Relaxed structures: Sc2In2AlGaN6

In Sc2In2AlGaN6, one In atom in 4 (site 2 of 2) was replaced by Cd, Sn or Hg. All runs used one cell of 24 atoms, in which the atoms and the lattice relaxed.

Sc2In2AlGaN6 (Pmm2), relaxed in PBE (VASP):
{"group": "Pmm2", "cell": {"a": 3.153, "b": 4.565, "c": 9.433}, "sites": [["Al", "1a", 0, 0, 0.9989], ["Ga", "1d", 0.5, 0.5, 0.4994], ["In", "1a", 0, 0, 0.6673], ["In", "1d", 0.5, 0.5, 0.1646], ["N", "1b", 0, 0.5, 0.3467], ["N", "1b", 0, 0.5, 0.6586], ["N", "1b", 0, 0.5, 0.9929], ["N", "1c", 0.5, 0, 0.1523], ["N", "1c", 0.5, 0, 0.4936], ["N", "1c", 0.5, 0, 0.8549], ["Sc", "1a", 0, 0, 0.3342], ["Sc", "1d", 0.5, 0.5, 0.8367]]}

Cd substituting for In (site 2 of 2) in Sc2In2AlGaN6 (Pmm2), 1 in 4, relaxed in PBE (VASP):
24
Lattice="-3.1618 4.5641 0 -3.1618 -4.5641 0 3.1618 0 9.4604" pbc="T T T"
Al 0 0 0.006
N -4.761 0 1.444
N -1.563 0 1.444
In -1.581 -2.282 1.549
In -1.581 2.282 1.549
Sc -3.162 0 3.133
Sc 0 0 3.2
N -3.162 -2.284 3.272
N -3.162 2.284 3.272
N -4.713 0 4.622
N -1.61 0 4.622
Ga -1.581 -2.282 4.725
Ga -1.581 2.282 4.725
N 0 -2.336 6.23
N 0 2.336 6.23
In -3.162 0 6.302
Cd 0 0 6.333
Sc -1.581 -2.282 7.9
Sc -1.581 2.282 7.9
N -1.627 0 8.16
N 1.627 0 8.16
N 0 -2.214 9.39
Al 0 0 9.427
N 0 2.214 9.39

Sn substituting for In (site 2 of 2) in Sc2In2AlGaN6 (Pmm2), 1 in 4, relaxed in PBE (VASP):
24
Lattice="-3.1551 4.5711 0 -3.1551 -4.5711 0 3.1551 0 9.5151" pbc="T T T"
N -4.727 0 1.445
N -1.584 0 1.445
In -1.578 -2.286 1.565
In -1.578 2.286 1.565
Sc 0 0 3.128
Sc -3.155 0 3.171
N -3.155 -2.277 3.304
N -3.155 2.277 3.304
Ga -1.578 -2.286 4.732
N -1.547 0 4.696
N 1.547 0 4.696
Ga -1.578 2.286 4.732
N 0 -2.27 6.279
Sn 0 0 6.316
N 0 2.27 6.279
In -3.155 0 6.353
Sc -1.578 -2.286 7.984
Sc -1.578 2.286 7.984
N -1.565 0 8.151
N 1.565 0 8.151
N 0 -2.299 9.452
Al 0 0 9.514
Al 3.155 0 9.513
N 0 2.299 9.452

Hg substituting for In (site 2 of 2) in Sc2In2AlGaN6 (Pmm2), 1 in 4, spin-polarized, relaxed in PBE (VASP):
24
Lattice="-3.1703 4.5725 0 -3.1703 -4.5725 0 3.1703 0 9.484" pbc="T T T"
Al 0 0 0.029
In -1.585 -2.286 1.549
N -4.78 0 1.456
N -1.56 0 1.456
In -1.585 2.286 1.549
Sc -3.17 0 3.12
Sc 0 0 3.21
N -3.17 -2.291 3.274
N -3.17 2.291 3.274
N -4.708 0 4.618
N -1.632 0 4.618
Ga -1.585 -2.286 4.715
Ga -1.585 2.286 4.715
N 0 -2.356 6.234
N 0 2.356 6.234
In -3.17 0 6.321
Hg 0 0 6.356
Sc -1.585 -2.286 7.932
Sc -1.585 2.286 7.932
N -1.65 0 8.21
N 1.65 0 8.21
N 0 -2.195 9.415
N 0 2.195 9.415
Al 0 0 9.451
